Monoclinic NaGaCl3Br from first principles

NaGaCl3Br was derived from AgGaCl3Br (P1) by replacing Ag by Na, then rearranging the Cl and Br atoms into a pattern of space group Cc.

PBEsol: plane-wave DFT (GPAW), gave the structure
HSE06: hybrid DFT (VASP), at the PBEsol geometry
r2SCAN: meta-GGA DFT (VASP), relaxed for itself

Computing times, on virtual CPUs of a shared Intel Xeon server
Method | k-points | One run
PBEsol (GPAW) | 4×4×4 | 4 min on 2 CPUs
r2SCAN (VASP) | 4×4×4 | not given
TASK (VASP) | 4×4×4 | not given
DD-RSH-CAM (VASP) | 2×2×2 | not given
HSE06 (VASP) | 2×2×2 | not given
HSE06+BSE (VASP) | 3×3×3 | not given
One run is the wall time to compute the 12-atom cell from scratch, at fixed geometry with those k-points, plus any analysis of its bands, orbitals and charges, which differs between methods. One run of DD-RSH-CAM (VASP) leaves out the run for its permittivity. The time of a method with +BSE in its name includes its semilocal bands and screening, but not the run whose gap it borrows.

A machine-learned potential finds that this structure, once disturbed, distorts and gains at least 7 meV per atom. The formation energy's elemental references include the Br2 molecule.

{"space_group": "Cc (No. 9)", "abc_angstrom": [9.82, 10.087, 7.175], "angles": [90, 90.35, 90], "sites": [["Cl", "4a", 0.2471, 0.0616, 0.8365], ["Br", "4a", 0.2563, 0.5783, 0.2919], ["Cl", "4a", 0.4316, 0.2454, 0.1929], ["Ga", "4a", 0.2523, 0.2474, 0.0052], ["Cl", "4a", 0.0747, 0.254, 0.1931], ["Na", "4a", 0.2554, 0.2072, 0.5005]]}

Band gap (eV): PBEsol gives 3.68, HSE06 gives 5.15, r2SCAN gives 4.55
Formation energy (eV/atom): PBEsol gives −1.376, r2SCAN gives −1.551
Volume per atom (Å³): PBEsol gives 29.61, r2SCAN gives 30.02
Harmonic-mean electron mass (m_e): PBEsol gives 0.622, r2SCAN gives 0.638
Harmonic-mean hole mass (m_e): PBEsol gives 1.76, r2SCAN gives 1.92

In PBEsol the gap is direct in this ordered cell; the valence edge is mainly Br p and Cl p. The hybrid DD-RSH-CAM in the program VASP disagrees on the band gap, giving 7.22 eV. Excitons were added by the Bethe-Salpeter equation (HSE06+BSE, in VASP), on PBEsol bands moved rigidly to the gap of HSE06. A supercell's folded zone can make an indirect gap and its exciton count as direct. In tests, such excitons' binding energies lay up to 35% above those of published calculations. The ions are held still. In a polar crystal their screening weakens the real binding, at times severalfold if it is well under 1 eV. The equation's k-mesh and limited bands can put its refractive index 5% off, or 10% near the absorption edge. HSE06's gap is often 1 to 3 eV too narrow in a wide-gap crystal, and about 1 eV in a thin film, which puts the excitons too low by as much, and an index up to 15% too high. In HSE06+BSE, the lowest direct exciton's binding energy is 1.51 eV and the mean refractive index at 589 nm is 1.84. The binding energy counts from the smallest direct gap, and that exciton is dark or weak.

The machine-learned potential MACE-MPA-0 relaxes the crystal into a higher symmetry, or very nearly so.